Relaxed structures: Zr2Sn2S3Se5

In Zr2Sn2S3Se5, one Se atom in 20 (site 2 of 5) was replaced by As or Te. All runs used one cell of 48 atoms, in which the atoms and the lattice relaxed.

Zr2Sn2S3Se5 (P3m1), relaxed in r2SCAN+rVV10 (our DFT code):
{"group": "P3m1", "cell": {"a": 3.756, "c": 24.323}, "sites": [["S", "1b", "1/3", "2/3", 0.1902], ["S", "1b", "1/3", "2/3", 0.6849], ["S", "1c", "2/3", "1/3", 0.5641], ["Se", "1b", "1/3", "2/3", 0.4396], ["Se", "1b", "1/3", "2/3", 0.936], ["Se", "1c", "2/3", "1/3", 0.0661], ["Se", "1c", "2/3", "1/3", 0.3129], ["Se", "1c", "2/3", "1/3", 0.8095], ["Sn", "1a", 0, 0, 0.505], ["Sn", "1a", 0, 0, 0.744], ["Zr", "1a", 0, 0, 0.0011], ["Zr", "1a", 0, 0, 0.2468]]}

Zr2Sn2S3Se5 (P3m1), relaxed in rVV10 (our DFT code):
{"group": "P3m1", "cell": {"a": 3.817, "c": 24.057}, "sites": [["S", "1b", "1/3", "2/3", 0.19], ["S", "1b", "1/3", "2/3", 0.6813], ["S", "1c", "2/3", "1/3", 0.5675], ["Se", "1b", "1/3", "2/3", 0.4383], ["Se", "1b", "1/3", "2/3", 0.9342], ["Se", "1c", "2/3", "1/3", 0.0671], ["Se", "1c", "2/3", "1/3", 0.3147], ["Se", "1c", "2/3", "1/3", 0.8105], ["Sn", "1a", 0, 0, 0.5063], ["Sn", "1a", 0, 0, 0.7425], ["Zr", "1a", 0, 0, 0.0007], ["Zr", "1a", 0, 0, 0.2469]]}

Zr2Sn2S3Se5 (P3m1), relaxed in BEEF-vdW (VASP):
{"group": "P3m1", "cell": {"a": 3.801, "c": 26.255}, "sites": [["S", "1b", "1/3", "2/3", 0.1937], ["S", "1b", "1/3", "2/3", 0.6892], ["S", "1c", "2/3", "1/3", 0.5601], ["Se", "1b", "1/3", "2/3", 0.4427], ["Se", "1b", "1/3", "2/3", 0.9411], ["Se", "1c", "2/3", "1/3", 0.0623], ["Se", "1c", "2/3", "1/3", 0.3074], ["Se", "1c", "2/3", "1/3", 0.8066], ["Sn", "1a", 0, 0, 0.5046], ["Sn", "1a", 0, 0, 0.7448], ["Zr", "1a", 0, 0, 0.0017], ["Zr", "1a", 0, 0, 0.2456]]}

As substituting for Se (site 2 of 5) in Zr2Sn2S3Se5 (P3m1), 1 in 20, spin-polarized, relaxed in r2SCAN+rVV10 (our DFT code):
{"group": "P3m1", "cell": {"a": 7.509, "c": 24.234}, "sites": [["As", "1a", 0, 0, 0.066], ["S", "1a", 0, 0, 0.3137], ["S", "1a", 0, 0, 0.8108], ["S", "1c", "2/3", "1/3", 0.4353], ["S", "3d", 0.0003, 0.5001, 0.3136], ["S", "3d", 0.1667, 0.3334, 0.4353], ["S", "3d", 0.5, 0.0001, 0.8108], ["Se", "1a", 0, 0, 0.5605], ["Se", "1c", "2/3", "1/3", 0.1887], ["Se", "1c", "2/3", "1/3", 0.6876], ["Se", "1c", "2/3", "1/3", 0.935], ["Se", "3d", 0.0014, 0.5007, 0.0656], ["Se", "3d", 0.1662, 0.3324, 0.1882], ["Se", "3d", 0.1667, 0.3334, 0.6876], ["Se", "3d", 0.1672, 0.3344, 0.9346], ["Se", "3d", 0.5, 0, 0.5605], ["Sn", "1b", "1/3", "2/3", 0.254], ["Sn", "1b", "1/3", "2/3", 0.4948], ["Sn", "3d", 0.3333, 0.1667, 0.2542], ["Sn", "3d", 0.3333, 0.1667, 0.4947], ["Zr", "1b", "1/3", "2/3", 0.0004], ["Zr", "1b", "1/3", "2/3", 0.7541], ["Zr", "3d", 0.3308, 0.1654, 0.0005], ["Zr", "3d", 0.3333, 0.1666, 0.754]]}

As substituting for Se (site 2 of 5) in Zr2Sn2S3Se5 (P3m1), 1 in 20, spin-polarized, relaxed in rVV10 (our DFT code):
{"group": "P3m1", "cell": {"a": 7.633, "c": 23.942}, "sites": [["As", "1a", 0, 0, 0.0684], ["S", "1a", 0, 0, 0.3176], ["S", "1a", 0, 0, 0.8108], ["S", "1c", "2/3", "1/3", 0.4318], ["S", "3d", 0.0001, 0.5001, 0.3175], ["S", "3d", 0.1667, 0.3334, 0.4318], ["S", "3d", 0.5001, 0.0001, 0.8109], ["Se", "1a", 0, 0, 0.5617], ["Se", "1c", "2/3", "1/3", 0.1879], ["Se", "1c", "2/3", "1/3", 0.6855], ["Se", "1c", "2/3", "1/3", 0.9343], ["Se", "3d", 0.0015, 0.5008, 0.0674], ["Se", "3d", 0.166, 0.3319, 0.1873], ["Se", "3d", 0.1667, 0.3334, 0.6855], ["Se", "3d", 0.1672, 0.3344, 0.9336], ["Se", "3d", 0.5, 0, 0.5617], ["Sn", "1b", "1/3", "2/3", 0.2557], ["Sn", "1b", "1/3", "2/3", 0.4933], ["Sn", "3d", 0.3333, 0.1667, 0.4933], ["Sn", "3d", 0.3333, 0.1667, 0.256], ["Zr", "1b", "1/3", "2/3", 0.0007], ["Zr", "1b", "1/3", "2/3", 0.7537], ["Zr", "3d", 0.33, 0.165, 0.0009], ["Zr", "3d", 0.3333, 0.1666, 0.7536]]}

As substituting for Se (site 2 of 5) in Zr2Sn2S3Se5 (P3m1), 1 in 20, spin-polarized, relaxed in BEEF-vdW (VASP):
{"group": "P3m1", "cell": {"a": 7.599, "c": 25.955}, "sites": [["As", "1a", 0, 0, 0.063], ["S", "1a", 0, 0, 0.3078], ["S", "1a", 0, 0, 0.8086], ["S", "1c", "2/3", "1/3", 0.4381], ["S", "3d", 0.0003, 0.5001, 0.3078], ["S", "3d", "1/6", 0.3333, 0.4381], ["S", "3d", 0.5, 0, 0.8086], ["Se", "1a", 0, 0, 0.5569], ["Se", "1c", "2/3", "1/3", 0.1892], ["Se", "1c", "2/3", "1/3", 0.6934], ["Se", "1c", "2/3", "1/3", 0.9401], ["Se", "3d", 0.0013, 0.5007, 0.0628], ["Se", "3d", 0.1662, 0.3325, 0.1888], ["Se", "3d", 0.1667, 0.3334, 0.6934], ["Se", "3d", 0.1673, 0.3347, 0.9398], ["Se", "3d", 0.5, 0, 0.5569], ["Sn", "1b", "1/3", "2/3", 0.2514], ["Sn", "1b", "1/3", "2/3", 0.4944], ["Sn", "3d", 0.3333, 0.1667, 0.2516], ["Sn", "3d", 0.3333, 0.1667, 0.4944], ["Zr", "1b", "1/3", "2/3", 0.0018], ["Zr", "1b", "1/3", "2/3", 0.756], ["Zr", "3d", 0.3306, 0.1653, 0.0015], ["Zr", "3d", 0.3333, 0.1666, 0.756]]}

Te substituting for Se (site 2 of 5) in Zr2Sn2S3Se5 (P3m1), 1 in 20, relaxed in r2SCAN+rVV10 (our DFT code) (doubtful):
{"group": "P3m1", "cell": {"a": 7.525, "c": 24.469}, "sites": [["S", "1a", 0, 0, 0.3162], ["S", "1a", 0, 0, 0.8084], ["S", "1c", "2/3", "1/3", 0.4371], ["S", "3d", 0.1666, 0.3333, 0.437], ["S", "3d", 0.5, 0, 0.8085], ["S", "3d", 0.5011, 0.0021, 0.3169], ["Se", "1a", 0, 0, 0.5607], ["Se", "1c", "2/3", "1/3", 0.1923], ["Se", "1c", "2/3", "1/3", 0.6867], ["Se", "1c", "2/3", "1/3", 0.9313], ["Se", "3d", 0.0001, 0.5001, 0.5607], ["Se", "3d", 0.0009, 0.5004, 0.0609], ["Se", "3d", 0.166, 0.3319, 0.932], ["Se", "3d", 0.1667, 0.3334, 0.6867], ["Se", "3d", 0.1683, 0.3365, 0.1932], ["Sn", "1b", "1/3", "2/3", 0.2592], ["Sn", "1b", "1/3", "2/3", 0.4957], ["Sn", "3d", 0.3334, 0.1667, 0.4957], ["Sn", "3d", 0.3337, 0.1668, 0.2576], ["Te", "1a", 0, 0, 0.0725], ["Zr", "1b", "1/3", "2/3", 0.7523], ["Zr", "1b", "1/3", "2/3", 0.9968], ["Zr", "3d", 0.3333, 0.1667, 0.7523], ["Zr", "3d", 0.3367, 0.1684, 0.9956]]}

Te substituting for Se (site 2 of 5) in Zr2Sn2S3Se5 (P3m1), 1 in 20, relaxed in rVV10 (our DFT code):
{"group": "P3m1", "cell": {"a": 7.649, "c": 24.149}, "sites": [["S", "1a", 0, 0, 0.3196], ["S", "1a", 0, 0, 0.8086], ["S", "1c", "2/3", "1/3", 0.4335], ["S", "3d", 0.1666, 0.3332, 0.4333], ["S", "3d", 0.5, 0.0001, 0.8088], ["S", "3d", 0.5015, 0.003, 0.3205], ["Se", "1a", 0, 0, 0.5619], ["Se", "1c", "2/3", "1/3", 0.1908], ["Se", "1c", "2/3", "1/3", 0.6847], ["Se", "1c", "2/3", "1/3", 0.9305], ["Se", "3d", 0.0004, 0.5002, 0.5619], ["Se", "3d", 0.001, 0.5005, 0.0631], ["Se", "3d", 0.1658, 0.3316, 0.9312], ["Se", "3d", 0.1667, 0.3335, 0.6847], ["Se", "3d", 0.1689, 0.3379, 0.1919], ["Sn", "1b", "1/3", "2/3", 0.2612], ["Sn", "1b", "1/3", "2/3", 0.4941], ["Sn", "3d", 0.3335, 0.1667, 0.4943], ["Sn", "3d", 0.3337, 0.1669, 0.2588], ["Te", "1a", 0, 0, 0.0749], ["Zr", "1b", "1/3", "2/3", 0.7521], ["Zr", "1b", "1/3", "2/3", 0.9976], ["Zr", "3d", 0.3333, 0.1667, 0.7521], ["Zr", "3d", 0.3369, 0.1684, 0.9961]]}

Te substituting for Se (site 2 of 5) in Zr2Sn2S3Se5 (P3m1), 1 in 20, relaxed in BEEF-vdW (VASP):
{"group": "P3m1", "cell": {"a": 7.615, "c": 26.332}, "sites": [["S", "1a", 0, 0, 0.3117], ["S", "1a", 0, 0, 0.8052], ["S", "1c", "2/3", "1/3", 0.441], ["S", "3d", 0.1667, 0.3333, 0.441], ["S", "3d", 0.5, 0.0001, 0.8053], ["S", "3d", 0.5005, 0.0009, 0.312], ["Se", "1a", 0, 0, 0.5579], ["Se", "1c", "2/3", "1/3", 0.1947], ["Se", "1c", "2/3", "1/3", 0.692], ["Se", "1c", "2/3", "1/3", 0.9355], ["Se", "3d", 0, 0.5, 0.5579], ["Se", "3d", 0.0018, 0.5009, 0.0562], ["Se", "3d", 0.1654, 0.3309, 0.9358], ["Se", "3d", 0.1667, 0.3334, 0.692], ["Se", "3d", 0.1673, 0.3346, 0.195], ["Sn", "1b", "1/3", "2/3", 0.257], ["Sn", "1b", "1/3", "2/3", 0.4964], ["Sn", "3d", 0.3333, 0.1667, 0.4964], ["Sn", "3d", 0.3335, 0.1667, 0.2564], ["Te", "1a", 0, 0, 0.068], ["Zr", "1b", "1/3", "2/3", 0.7536], ["Zr", "1b", "1/3", "2/3", 0.9962], ["Zr", "3d", 0.3333, 0.1667, 0.7535], ["Zr", "3d", 0.3364, 0.1682, 0.9954]]}
